Relaxed structures: Sn2W2S3Se5

In Sn2W2S3Se5, every Sn atom was replaced by Ni, Ge or Pb. Each began in the structure of Sn2W2S3Se5, and the atoms and the lattice relaxed within its symmetry.

Ni2W2S3Se5 (P3m1), unstable to distortion according to a learned potential, relaxed in rev-vdW-DF2 (VASP):
{"group": "P3m1", "cell": {"a": 3.362, "c": 22.965}, "sites": [["Ni", "1a", 0, 0, 0.2561], ["Ni", "1a", 0, 0, 0.7452], ["S", "1b", "1/3", "2/3", 0.0738], ["S", "1b", "1/3", "2/3", 0.3063], ["S", "1b", "1/3", "2/3", 0.5624], ["Se", "1b", "1/3", "2/3", 0.804], ["Se", "1c", "2/3", "1/3", 0.1976], ["Se", "1c", "2/3", "1/3", 0.4243], ["Se", "1c", "2/3", "1/3", 0.6865], ["Se", "1c", "2/3", "1/3", 0.9358], ["W", "1a", 0, 0, 0.0097], ["W", "1a", 0, 0, 0.4982]]}

Ge2W2S3Se5 (P3m1), unstable to distortion according to a learned potential, relaxed in rev-vdW-DF2 (VASP):
{"group": "P3m1", "cell": {"a": 3.446, "c": 24.037}, "sites": [["Ge", "1a", 0, 0, 0.2533], ["Ge", "1a", 0, 0, 0.747], ["S", "1b", "1/3", "2/3", 0.0665], ["S", "1b", "1/3", "2/3", 0.3119], ["S", "1b", "1/3", "2/3", 0.56], ["Se", "1b", "1/3", "2/3", 0.8123], ["Se", "1c", "2/3", "1/3", 0.1888], ["Se", "1c", "2/3", "1/3", 0.4319], ["Se", "1c", "2/3", "1/3", 0.6822], ["Se", "1c", "2/3", "1/3", 0.9384], ["W", "1a", 0, 0, 0.0072], ["W", "1a", 0, 0, 0.5006]]}

Pb2W2S3Se5 (P3m1), unstable to distortion according to a learned potential, relaxed in rev-vdW-DF2 (VASP):
{"group": "P3m1", "cell": {"a": 3.533, "c": 25.165}, "sites": [["Pb", "1a", 0, 0, 0.257], ["Pb", "1a", 0, 0, 0.7471], ["S", "1b", "1/3", "2/3", 0.0634], ["S", "1b", "1/3", "2/3", 0.3245], ["S", "1b", "1/3", "2/3", 0.5519], ["Se", "1b", "1/3", "2/3", 0.829], ["Se", "1c", "2/3", "1/3", 0.1777], ["Se", "1c", "2/3", "1/3", 0.4329], ["Se", "1c", "2/3", "1/3", 0.6663], ["Se", "1c", "2/3", "1/3", 0.9445], ["W", "1a", 0, 0, 0.0086], ["W", "1a", 0, 0, 0.4971]]}

Ni2W2S3Se5 (P3m1), held on the lattice of Sn2W2S3Se5, relaxed in r2SCAN+rVV10 (VASP):
{"group": "P3m1", "cell": {"a": 3.569, "c": 24.38}, "sites": [["Ni", "1a", 0, 0, 0.2632], ["Ni", "1a", 0, 0, 0.7166], ["S", "1b", "1/3", "2/3", 0.0931], ["S", "1b", "1/3", "2/3", 0.3074], ["S", "1b", "1/3", "2/3", 0.5458], ["Se", "1b", "1/3", "2/3", 0.7669], ["Se", "1c", "2/3", "1/3", 0.213], ["Se", "1c", "2/3", "1/3", 0.4256], ["Se", "1c", "2/3", "1/3", 0.6668], ["Se", "1c", "2/3", "1/3", 0.9732], ["W", "1a", 0, 0, 0.038], ["W", "1a", 0, 0, 0.4904]]}

Ni2W2S3Se5 (P3m1), held on the lattice of Sn2W2S3Se5, relaxed in rev-vdW-DF2 (VASP):
{"group": "P3m1", "cell": {"a": 3.575, "c": 24.088}, "sites": [["Ni", "1a", 0, 0, 0.2682], ["Ni", "1a", 0, 0, 0.7075], ["S", "1b", "1/3", "2/3", 0.1017], ["S", "1b", "1/3", "2/3", 0.3127], ["S", "1b", "1/3", "2/3", 0.5438], ["Se", "1b", "1/3", "2/3", 0.7589], ["Se", "1c", "2/3", "1/3", 0.2168], ["Se", "1c", "2/3", "1/3", 0.4212], ["Se", "1c", "2/3", "1/3", 0.6571], ["Se", "1c", "2/3", "1/3", 0.9792], ["W", "1a", 0, 0, 0.0455], ["W", "1a", 0, 0, 0.4874]]}
